Crystal record: YZrPt2 (P4/mmm)

YZrPt2 was derived from YHfIr2 (P4/mmm) by replacing Ir by Pt, then replacing Hf by Zr.

Method
VASP relaxed the cell in r2SCAN, with PBE PAW potentials (Y_sv, Zr_sv, Pt), a 450 eV cutoff, Gaussian smearing of 0.1 eV. That geometry also served for the hybrid HSE06 (VASP). A copy was also relaxed with PBEsol (VASP).

Computing times, on virtual CPUs of a shared Intel Xeon server
Method | k-points | One run
r2SCAN (VASP) | 11×11×5 | not given
r2SCAN (GPAW) | 11×11×5 | 2.5 min on 2 CPUs
PBEsol (VASP) | 11×11×5 | not given
MS2 (GPAW) | 11×11×5 | 2.9 min on 2 CPUs
SCAN+rVV10 (VASP) | 11×11×5 | not given
HSE06 (VASP) | 12×12×6 | not given
HSE12s (VASP) | 12×12×6 | not given
RPA@r2SCAN (VASP) | n/a | not given
One run is the wall time to compute the 4-atom cell from scratch, at fixed geometry with those k-points, plus any analysis of its bands, orbitals and charges, which differs between methods. HSE06 (VASP) takes its exact exchange from every second k-point along each axis. The RPA's time for a cell covers about twenty starts of its program, on the primitive cell and several k-meshes, which count as one run.

HSE06 tends to make a metal's bands too wide and its moments too large, so a GGA is often nearer to measurement. The density of states is a broadened average over interpolated bands, and can be 20% or more from the value at the Fermi level itself.

Structure
{"space_group": "P4/mmm (No. 123)", "abc_angstrom": [3.376, 3.376, 7.068], "angles": [90, 90, 90], "sites": [["Y", "1a", 0, 0, 0], ["Zr", "1b", 0, 0, 0.5], ["Pt", "2h", 0.5, 0.5, 0.2856]]}

Properties
Property | r2SCAN | HSE06 | PBEsol
Formation energy (eV/atom) | −1.159 | n/a | −1.043
Volume per atom (Å³) | 20.14 | n/a | 19.51
Bulk modulus (GPa) | 135 | n/a | 136
Density of states at E_F (states/eV per atom) | 0.80 | 0.55 | 0.88
Shear modulus (GPa) | 34 | n/a | 36
Debye temperature from elasticity (K) | 210 | n/a | 216

It has no band gap in r2SCAN. It has none in HSE06 or HSE12s either.

Stability
At 0 K, PBEsol finds no imaginary vibration at the zone centre, though the machine-learned potential PET-OMAD-S finds it unstable, with imaginary vibration in a supercell of 16 atoms (down to 30i cm⁻¹). The RPA's numerical error is about 5 meV per atom in a crystal with a clear gap and 15 in one without, or at times three times that, so it doesn't resolve smaller differences. In RPA@r2SCAN (VASP), at the r2SCAN geometry, this crystal's formation energy from the elements is −1.079 eV/atom.